Crystal record: RbKTlFeO4 (I-4)

RbKTlFeO4 was modelled from K2TlFeO4 (I-4) by replacing 50% of the K by Rb in an ordered pattern.

We optimised the atoms and lattice with plane-wave r2SCAN in VASP, keeping the symmetry. We then ran G0W0@r2SCAN (VASP) on the result. For comparison we relaxed it with PBEsol (VASP).

Computing times, on virtual CPUs of a shared Intel Xeon server
Method | k-points | One run
r2SCAN (VASP) | 6×6×6 | not given
PBEsol (VASP) | 6×6×6 | not given
rSCAN (GPAW) | 6×6×6 | 8.4 min on 6 CPUs
PBEsol0 (VASP) | 3×3×3 | not given
HSE06 (VASP) | 3×3×3 | not given
G0W0@r2SCAN (VASP) | 3×3×3 | not given
evGW0@r2SCAN (VASP) | 3×3×3 | not given
PBEsol+DMFT (w2dynamics) | 8×8×8 | not given
One run is the wall time to compute the 8-atom cell from scratch, at fixed geometry with those k-points, plus any analysis of its bands, orbitals and charges, which differs between methods. Semilocal runs correct the energies, forces and stresses of PBEsol0 (VASP) and HSE06 (VASP) for a coarse k-mesh, and a single run's time leaves them out. DMFT's k-points and times are for primitive cells, which can have fewer atoms, and one run covers its bands and all the iterations of its loop.

The G0W0@r2SCAN gap is rough, as its basis and k-mesh aren't fully converged. Spin-orbit coupling is left out of the properties listed below, though the crystal holds Tl. Bulk RbKTlFeO4 was computed with parallel spins. At its relaxed geometry under PBEsol, one antiparallel start ends about 45 meV per magnetic atom lower, so the moment, gap and stability given are not the ground state's.

Method | Band gap (eV) | Formation energy (eV/atom) | Spin moment per atom (μB) | Volume per atom (Å³)
r2SCAN | 0.66 | −1.416 | 0.63 | 18.07
G0W0@r2SCAN | 1.50 | n/a | n/a | n/a
PBEsol | 0.00 | −1.223 | 0.62 | 17.95

In r2SCAN the valence edge is mainly O p and Fe d; the conduction edge is mainly O p and Tl s. The self-consistent evGW0@r2SCAN in the program VASP gives a band gap of 1.66 eV. The hybrid PBEsol0 in the program VASP disagrees on the band gap, giving 2.65 eV. The hybrid HSE06 in the program VASP disagrees on the band gap, giving 2.23 eV. Dynamical mean-field theory (PBEsol+DMFT in w2dynamics; U = 7.2 eV and J = 0.82 eV on Fe d; a static U of 8 eV on O p) describes the paramagnet at 600 K. Such results depend on U and J, and a gap is typically 0.6 eV off. The paramagnet is an insulator, whose states are 36% Fe d just below the gap and 2% just above. It has a gap of about 1.4 eV and unscreened d moments of up to 4.6 μB.

At 0 K, r2SCAN finds almost no stiffness against one strain, though N12 in the program VASP finds no imaginary vibration at the zone centre. Its r2SCAN energy of mixing from K2TlFeO4 and Rb2TlFeO4 in the I-4 structure is +11 meV/atom.

Tetragonal, I-4 (No. 82), with a = 6.034 Å, c = 7.940 Å
O 8g (0.231, 0.351, 0.138)
Rb 2a (0, 0, 0)
K 2d (1/2, 0, 1/4)
Fe 2c (0, 1/2, 1/4)
Tl 2b (0, 0, 1/2)